Relaxed structures: TiTaNb2Co8

In TiTaNb2Co8, every Ta atom was replaced by Mo or W. Each began in the structure of TiTaNb2Co8, and the atoms and the lattice relaxed within its symmetry.

TiTaNb2Co8 (P3m1), spin-polarized, relaxed in PBEsol (VASP):
{"group": "P3m1", "cell": {"a": 4.689, "c": 7.611}, "sites": [["Co", "1b", "1/3", "2/3", 0.0009], ["Co", "1b", "1/3", "2/3", 0.5006], ["Co", "3d", 0.1643, 0.3286, 0.2517], ["Co", "3d", 0.5019, 0.0038, 0.7485], ["Nb", "1a", 0, 0, 0.9306], ["Nb", "1c", "2/3", "1/3", 0.0659], ["Ta", "1c", "2/3", "1/3", 0.4382], ["Ti", "1a", 0, 0, 0.5631]]}
